Relaxed structures: TaOTe

In TaOTe, every Ta atom was replaced by V or Nb. Each began in the structure of TaOTe, and the atoms and the lattice relaxed within its symmetry.

VOTe (Cmmm), held on the lattice of TaOTe, spin-polarized, relaxed in PBE:
{"group": "Cmmm", "cell": {"a": 6.782, "b": 10.023, "c": 3.322}, "sites": [["O", "4h", 0.1975, 0, 0.5], ["Te", "4i", 0, 0.283, 0], ["V", "2a", 0, 0, 0], ["V", "2c", 0, 0.5, 0.5]]}
